Relaxed structures: FeRhPtAl

In FeRhPtAl, every Pt atom was replaced by Ni or Pd. Each began in the structure of FeRhPtAl, and the atoms and the lattice relaxed within its symmetry.

FeRhNiAl (Pmmm), spin-polarized, relaxed in PBEsol (VASP):
{"group": "Pmmm", "cell": {"a": 3.319, "b": 3.82, "c": 3.88}, "sites": [["Al", "1a", 0, 0, 0], ["Fe", "1g", 0, 0.5, 0.5], ["Ni", "1d", 0.5, 0, 0.5], ["Rh", "1f", 0.5, 0.5, 0]]}

FeRhNiAl (Pmmm), held on the lattice of FeRhPtAl, spin-polarized, relaxed in PBEsol (VASP):
{"group": "Pmmm", "cell": {"a": 3.385, "b": 3.994, "c": 3.995}, "sites": [["Al", "1a", 0, 0, 0], ["Fe", "1g", 0, 0.5, 0.5], ["Ni", "1f", 0.5, 0.5, 0], ["Rh", "1d", 0.5, 0, 0.5]]}
